Relaxed structures: HfC

Films of HfC with (001) faces were cut to different thicknesses. Each has the bulk's composition, and bare surfaces. The in-plane lattice was held at the bulk's, and all atoms relaxed.

The (001) surface of HfC (Fm-3m), 4.7 Å film, relaxed in PBE (GPAW):
4
Lattice="3.2931 0 0 0 3.2931 0 0 0 15.3296" pbc="T T F"
C 0.823 0.823 6.54
Hf 2.47 2.47 6.57
Hf 0.823 0.823 8.76
C 2.47 2.47 8.789
